KLaCrO4 (Cmme)

The starting structure is that of KLaTiO4 (Pbcm), with Ti replaced by Cr.

Method
VASP relaxed the atoms and the lattice in PBE+U, with PBE PAW potentials (O, K_sv, Cr_pv, La), a 520 eV cutoff, Gaussian smearing of 0.05 eV, U = 3.7 eV on Cr d and 2×4×4 k-points along the computed cell's own vectors. r2SCAN was run once at that geometry, with no U, from the same starting spins. Its potential for Cr has the 3p shell in the core. The spins are collinear and spin–orbit coupling is left out, so no moment has an orbital part. An atom's moment is the part within a sphere round it, so the atoms' moments needn't add up to the cell's. In a test, such moments on V to Ni lay typically 0.2 to 0.4 μB from measured ordered moments. In a test, a search of spin orders like the one below ended with antiparallel spins for three in four known antiferromagnets, and with parallel ones for seven in eight ferromagnets.

Computing times, on virtual CPUs of a shared Intel Xeon server
Method | k-points | Work | Runs | Total CPU time
PBE+U (VASP) | 2×4×4 | 1 cell of 28 atoms, relaxed | 9 | 12 h
r2SCAN (VASP) | 2×4×4 | 1 cell of 28 atoms, fixed geometry | 1 | 2.6 h
A total includes any relaxation, mostly from another method's geometry, and further runs for band edges, spin states, other properties or references, whose cells and meshes can differ.

The relaxed crystal lies within 0.1 Å of the higher symmetry P4/nmm. In a test of crystals so near a higher symmetry, about one in twenty had stopped over 1 meV per atom short of its minimum. The PBE+U formation energy is against the pure elements, each relaxed by the same method but with no U on Cr. It includes the fitted corrections of Wang et al. (2021) that the Materials Project uses: −0.687 eV for each O and −1.999 eV for each Cr. In a test on known compounds, such values lay typically 0.05 eV per atom from measured enthalpies, and over 0.18 in one case of ten. It doesn't show whether the crystal is stable against other compounds.

Structure
The crystal is orthorhombic (Cmme). Its 28-atom cell in POSCAR format:
KLaCrO4
1.0
13.1855 0 0
0 5.4974 0
0 0 5.469
O K Cr La
16 4 4 4
Direct
0.9263 0 0.75
0.0737 0 0.25
0.0737 0.5 0.75
0.9263 0.5 0.25
0.773 0.25 0.5
0.227 0.75 0.5
0.227 0.75 0
0.773 0.25 0
0.3842 0.5 0.75
0.6158 0.5 0.25
0.6158 0 0.75
0.3842 0 0.25
0.227 0.25 0.5
0.773 0.75 0.5
0.773 0.75 0
0.227 0.25 0
0.4014 0 0.75
0.5986 0 0.25
0.5986 0.5 0.75
0.4014 0.5 0.25
0.7479 0 0.75
0.2521 0 0.25
0.2521 0.5 0.75
0.7479 0.5 0.25
0.8926 0.5 0.75
0.1074 0.5 0.25
0.1074 0 0.75
0.8926 0 0.25

Spin moments in μB, in the same order of atoms:
PBE+U: −0.02 0.02 0.02 −0.02 −0.01 0.01 0.01 −0.01 0.10 −0.10 −0.10 0.10 0.01 −0.01 −0.01 0.01 0.00 0.00 0.00 0.00 2.10 −2.10 −2.10 2.10 0.01 −0.01 −0.01 0.01
r2SCAN: −0.01 0.01 0.01 −0.01 −0.01 0.01 0.01 −0.01 0.13 −0.13 −0.13 0.13 0.01 −0.01 −0.01 0.01 0.00 0.00 0.00 0.00 2.11 −2.10 −2.10 2.11 0.01 −0.01 −0.01 0.01

Results
Property | Method and value
Net spin moment of the 28-atom cell | PBE+U gives 0.01 μB, r2SCAN gives 0.00 μB
Formation energy | PBE+U gives −2.697 eV/atom
Volume | PBE+U gives 14.16 Å³ per atom

In PBE+U the state given has antiparallel spins that cancel, and a gap at the computed k-points. Its spins started with sizes of 4 μB on Cr. The crystal was first relaxed from a start with parallel spins, and two other patterns of signs were then tried at that geometry. The lower lay 199 meV per atom of Cr below the first state, so it was relaxed in its turn and is the one given. The first had parallel spins, with a net moment of 8.00 μB for this cell. An order that wasn't tried may lie lower. The relaxation kept the symmetry of the atoms and their starting spins. Any distortions of under 0.02 Å were then averaged out. The crystal started in the space group Pbcm and ended in Cmme. That change may belong to this one state at 0 K, and need not be seen in a sample.